Relaxed structures: Rh2Pd3

In Rh2Pd3 at 4 GPa, every Pd atom was replaced by Li or Ag. Each began in the structure of Rh2Pd3, and the atoms and the lattice relaxed at 4 GPa within its symmetry.

Rh2Pd3 (R-3m), at 4 GPa, relaxed in BEEF-vdW (VASP):
{"group": "R-3m", "cell": {"a": 2.76, "c": 33.686}, "sites": [["Pd", "3a", 0, 0, 0], ["Pd", "6c", 0, 0, 0.4019], ["Rh", "6c", 0, 0, 0.1981]]}

Rh2Li3 (R-3m), at 4 GPa, relaxed in r2SCAN (VASP):
{"group": "R-3m", "cell": {"a": 2.684, "c": 33.814}, "sites": [["Li", "3a", 0, 0, 0], ["Li", "6c", 0, 0, 0.4065], ["Rh", "6c", 0, 0, 0.1989]]}

Rh2Li3 (R-3m), at 4 GPa, relaxed in PBEsol (VASP):
{"group": "R-3m", "cell": {"a": 2.662, "c": 33.618}, "sites": [["Li", "3a", 0, 0, 0], ["Li", "6c", 0, 0, 0.406], ["Rh", "6c", 0, 0, 0.1988]]}

Rh2Li3 (R-3m), at 4 GPa, relaxed in BEEF-vdW (VASP):
{"group": "R-3m", "cell": {"a": 2.711, "c": 33.484}, "sites": [["Li", "3a", 0, 0, 0], ["Li", "6c", 0, 0, 0.4051], ["Rh", "6c", 0, 0, 0.1998]]}

Rh2Ag3 (R-3m), at 4 GPa, relaxed in r2SCAN (VASP):
{"group": "R-3m", "cell": {"a": 2.771, "c": 34.655}, "sites": [["Ag", "3a", 0, 0, 0], ["Ag", "6c", 0, 0, 0.4029], ["Rh", "6c", 0, 0, 0.1964]]}

Rh2Ag3 (R-3m), at 4 GPa, relaxed in PBEsol (VASP):
{"group": "R-3m", "cell": {"a": 2.745, "c": 34.276}, "sites": [["Ag", "3a", 0, 0, 0], ["Ag", "6c", 0, 0, 0.4026], ["Rh", "6c", 0, 0, 0.1967]]}

Rh2Ag3 (R-3m), at 4 GPa, relaxed in BEEF-vdW (VASP):
{"group": "R-3m", "cell": {"a": 2.816, "c": 35.232}, "sites": [["Ag", "3a", 0, 0, 0], ["Ag", "6c", 0, 0, 0.4032], ["Rh", "6c", 0, 0, 0.1962]]}
